Relaxed structures: Hf2TlC

Films of Hf2TlC with (10-10) faces were cut to different thicknesses. Each has the bulk's composition, and bare surfaces. The in-plane lattice was held at the bulk's, and all atoms relaxed.

The (10-10) surface of Hf2TlC (P63/mmc), 5.7 Å film, relaxed in r2SCAN:
16
Lattice="3.3334 0 0 0 14.7623 0 0 0 17.7724" pbc="T T F"
Tl 0 3.691 5.24
Hf 0 9.351 7.272
Hf 0 12.793 7.272
C 1.667 7.941 7.487
C 1.667 14.203 7.487
Hf 0 0.948 7.98
Hf 0 6.433 7.98
Tl 1.667 3.691 8.057
Tl 0 11.072 9.716
Hf 1.667 8.329 9.792
Hf 1.667 13.814 9.792
C 0 0.559 10.285
C 0 6.822 10.285
Hf 1.667 1.969 10.5
Hf 1.667 5.412 10.5
Tl 1.667 11.072 12.533

The (10-10) surface of Hf2TlC (P63/mmc), 5.7 Å film, relaxed in PBEsol:
16
Lattice="3.3062 0 0 0 14.7002 0 0 0 17.7724" pbc="T T F"
Tl 0 3.675 5.293
Hf 0 9.303 7.279
Hf 0 12.747 7.279
C 1.653 7.889 7.5
C 1.653 14.161 7.5
Hf 0 0.954 7.992
Hf 0 6.396 7.992
Tl 1.653 3.675 8.074
Tl 0 11.025 9.699
Hf 1.653 8.304 9.781
Hf 1.653 13.746 9.781
C 0 0.539 10.272
C 0 6.811 10.272
Hf 1.653 1.953 10.493
Hf 1.653 5.397 10.493
Tl 1.653 11.025 12.479

The (10-10) surface of Hf2TlC (P63/mmc), 8.6 Å film, relaxed in r2SCAN:
24
Lattice="3.3334 0 0 0 14.7623 0 0 0 20.6358" pbc="T T F"
Tl 0 3.691 6.223
Hf 0 8.908 6.728
Hf 0 13.235 6.728
C 1.667 7.681 7.398
C 1.667 14.463 7.398
Hf 0 1.025 8.299
Hf 0 6.357 8.299
Tl 0 11.072 8.595
Tl 1.667 3.691 9.068
Hf 1.667 8.672 9.531
Hf 1.667 13.472 9.531
C 0 0 10.318
C 0 7.381 10.318
Hf 1.667 1.291 11.104
Hf 1.667 6.091 11.104
Tl 1.667 11.072 11.568
Tl 0 3.691 12.041
Hf 0 8.406 12.336
Hf 0 13.738 12.336
C 1.667 0.3 13.238
C 1.667 7.081 13.238
Hf 0 1.527 13.907
Hf 0 5.854 13.907
Tl 0 11.072 14.413

The (10-10) surface of Hf2TlC (P63/mmc), 8.6 Å film, relaxed in PBEsol:
24
Lattice="3.3062 0 0 0 14.7002 0 0 0 20.6358" pbc="T T F"
Tl 0 3.675 6.304
Hf 0 8.834 6.741
Hf 0 13.216 6.741
C 1.653 7.609 7.421
C 1.653 14.441 7.421
Hf 0 1.041 8.326
Hf 0 6.309 8.326
Tl 0 11.025 8.571
Tl 1.653 3.675 9.129
Hf 1.653 8.631 9.517
Hf 1.653 13.419 9.517
C 0 0 10.318
C 0 7.35 10.318
Hf 1.653 1.281 11.119
Hf 1.653 6.069 11.119
Tl 1.653 11.025 11.507
Tl 0 3.675 12.065
Hf 0 8.392 12.31
Hf 0 13.659 12.31
C 1.653 0.259 13.215
C 1.653 7.091 13.215
Hf 0 1.484 13.895
Hf 0 5.866 13.895
Tl 0 11.025 14.332

The (10-10) surface of Hf2TlC (P63/mmc), 11.5 Å film, relaxed in r2SCAN:
32
Lattice="3.3334 0 0 0 14.7623 0 0 0 23.4992" pbc="T T F"
Tl 0 3.691 6.378
Hf 0 8.681 6.649
Hf 0 13.462 6.649
C 1.667 7.504 7.367
C 1.667 14.64 7.367
Tl 0 11.072 8.202
Hf 0 1.119 8.371
Hf 0 6.262 8.371
Tl 1.667 3.691 9.256
Hf 1.667 8.649 9.412
Hf 1.667 13.494 9.412
C 0 7.405 10.326
C 0 14.738 10.326
Hf 1.667 1.197 11.228
Hf 1.667 6.184 11.228
Tl 1.667 11.072 11.301
Tl 0 3.691 12.198
Hf 0 8.578 12.271
Hf 0 13.565 12.271
C 1.667 0.024 13.173
C 1.667 7.357 13.173
Hf 0 1.268 14.087
Hf 0 6.113 14.087
Tl 0 11.072 14.243
Hf 1.667 8.5 15.128
Hf 1.667 13.643 15.128
Tl 1.667 3.691 15.297
C 0 0.122 16.132
C 0 7.259 16.132
Hf 1.667 1.3 16.851
Hf 1.667 6.081 16.851
Tl 1.667 11.072 17.121

The (10-10) surface of Hf2TlC (P63/mmc), 11.5 Å film, relaxed in PBEsol:
32
Lattice="3.3062 0 0 0 14.7002 0 0 0 23.4992" pbc="T T F"
Tl 0 3.675 6.448
Hf 0 8.65 6.683
Hf 0 13.4 6.683
C 1.653 7.464 7.406
C 1.653 14.586 7.406
Tl 0 11.025 8.257
Hf 0 1.118 8.396
Hf 0 6.233 8.396
Tl 1.653 3.675 9.293
Hf 1.653 8.612 9.429
Hf 1.653 13.438 9.429
C 0 7.373 10.335
C 0 14.677 10.335
Hf 1.653 1.195 11.235
Hf 1.653 6.155 11.235
Tl 1.653 11.025 11.301
Tl 0 3.675 12.198
Hf 0 8.546 12.264
Hf 0 13.505 12.264
C 1.653 0.023 13.164
C 1.653 7.327 13.164
Hf 0 1.262 14.07
Hf 0 6.088 14.07
Tl 0 11.025 14.206
Hf 1.653 8.468 15.103
Hf 1.653 13.583 15.103
Tl 1.653 3.675 15.243
C 0 0.114 16.093
C 0 7.236 16.093
Hf 1.653 1.3 16.817
Hf 1.653 6.05 16.817
Tl 1.653 11.025 17.052

The (10-10) surface of Hf2TlC (P63/mmc), 14.3 Å film, relaxed in r2SCAN:
40
Lattice="3.3334 0 0 0 14.7623 0 0 0 26.3626" pbc="T T F"
Tl 0 3.691 6.307
Hf 0 8.663 6.642
Hf 0 13.48 6.642
C 1.667 7.481 7.348
C 1.667 14.662 7.348
Tl 0 11.072 8.204
Hf 0 1.135 8.364
Hf 0 6.246 8.364
Tl 1.667 3.691 9.22
Hf 1.667 8.639 9.385
Hf 1.667 13.505 9.385
C 0 7.397 10.315
C 0 14.746 10.315
Hf 1.667 1.205 11.222
Hf 1.667 6.176 11.222
Tl 1.667 11.072 11.23
Tl 0 3.691 12.202
Hf 0 8.59 12.235
Hf 0 13.553 12.235
C 1.667 0 13.181
C 1.667 7.381 13.181
Hf 0 1.209 14.128
Hf 0 6.172 14.128
Tl 0 11.072 14.161
Tl 1.667 3.691 15.132
Hf 1.667 8.586 15.141
Hf 1.667 13.557 15.141
C 0 0.016 16.048
C 0 7.365 16.048
Hf 1.667 1.258 16.977
Hf 1.667 6.124 16.977
Tl 1.667 11.072 17.143
Hf 0 8.516 17.999
Hf 0 13.628 17.999
Tl 0 3.691 18.159
C 1.667 0.1 19.015
C 1.667 7.281 19.015
Hf 0 1.282 19.721
Hf 0 6.099 19.721
Tl 0 11.072 20.056

The (10-10) surface of Hf2TlC (P63/mmc), 14.3 Å film, relaxed in PBEsol:
40
Lattice="3.3062 0 0 0 14.7002 0 0 0 26.3626" pbc="T T F"
Tl 0 3.675 6.41
Hf 0 8.636 6.688
Hf 0 13.414 6.688
C 1.653 7.445 7.398
C 1.653 14.605 7.398
Tl 0 11.025 8.285
Hf 0 1.13 8.399
Hf 0 6.22 8.399
Tl 1.653 3.675 9.285
Hf 1.653 8.602 9.413
Hf 1.653 13.448 9.413
C 0 7.367 10.335
C 0 14.684 10.335
Hf 1.653 1.199 11.243
Hf 1.653 6.151 11.243
Tl 1.653 11.025 11.254
Tl 0 3.675 12.209
Hf 0 8.557 12.243
Hf 0 13.493 12.243
C 1.653 0 13.181
C 1.653 7.35 13.181
Hf 0 1.207 14.12
Hf 0 6.143 14.12
Tl 0 11.025 14.154
Tl 1.653 3.675 15.109
Hf 1.653 8.549 15.119
Hf 1.653 13.501 15.119
C 0 0.017 16.028
C 0 7.334 16.028
Hf 1.653 1.252 16.95
Hf 1.653 6.098 16.95
Tl 1.653 11.025 17.078
Hf 0 8.48 17.963
Hf 0 13.571 17.963
Tl 0 3.675 18.077
C 1.653 0.095 18.965
C 1.653 7.255 18.965
Hf 0 1.286 19.675
Hf 0 6.064 19.675
Tl 0 11.025 19.953
